Relaxed structures: Ca2Si3C

One point defect at a time was put into Ca2Si3C: C vacancy; Ca vacancy (next to 4 C, 6 Ca and 10 Si); Ca vacancy (next to 2 C, 6 Ca and 12 Si). The perfect cell has 24 atoms. Its lattice was held, and the atoms relaxed.

A neutral C vacancy in Ca2Si3C (R32), 24-atom cell, relaxed in PBE (GPAW):
{"group": "R3", "cell": {"a": 8.369, "c": 21.356}, "sites": [["C", "3a", 0, 0, 0.172], ["C", "3a", 0, 0, 0.64], ["C", "3a", 0, 0, 0.8574], ["Ca", "3a", 0, 0, 0.485], ["Ca", "3a", 0, 0, 0.9875], ["Ca", "9b", 0.0034, 0.248, 0.7452], ["Ca", "9b", 0.0988, 0.424, 0.9177], ["Si", "9b", 0.0421, 0.8061, 0.1393], ["Si", "9b", 0.0578, 0.8031, 0.6299], ["Si", "9b", 0.1045, 0.7252, 0.0385], ["Si", "9b", 0.1383, 0.729, 0.5302]]}

A neutral Ca vacancy (next to 4 C, 6 Ca and 10 Si) in Ca2Si3C (R32), 24-atom cell, relaxed in PBE (GPAW):
{"group": "C2", "cell": {"a": 14.495, "b": 8.369, "c": 8.604, "beta": 124.17}, "sites": [["C", "4c", 0.1077, 0.2574, 0.8234], ["C", "4c", 0.111, 0.7612, 0.3298], ["Ca", "2b", 0, 0.0032, 0.5], ["Ca", "4c", 0.1144, 0.8489, 0.0026], ["Ca", "4c", 0.1218, 0.3631, 0.4999], ["Ca", "4c", 0.2439, 0.2523, 0.2381], ["Si", "4c", 0.0061, 0.6736, 0.6452], ["Si", "4c", 0.0076, 0.1783, 0.1449], ["Si", "4c", 0.1436, 0.4835, 0.847], ["Si", "4c", 0.1442, 0.9888, 0.3521], ["Si", "4c", 0.2055, 0.5922, 0.3344], ["Si", "4c", 0.2123, 0.0934, 0.8469]]}

A neutral Ca vacancy (next to 2 C, 6 Ca and 12 Si) in Ca2Si3C (R32), 24-atom cell, relaxed in PBE (GPAW):
{"group": "R32", "cell": {"a": 8.369, "c": 21.356}, "sites": [["C", "6c", 0, 0, 0.1549], ["C", "6c", 0, 0, 0.3665], ["Ca", "3b", 0, 0, 0.5], ["Ca", "18f", 0.0158, 0.2497, 0.7479], ["Si", "18f", 0.0537, 0.7953, 0.631], ["Si", "18f", 0.0591, 0.8051, 0.1374]]}
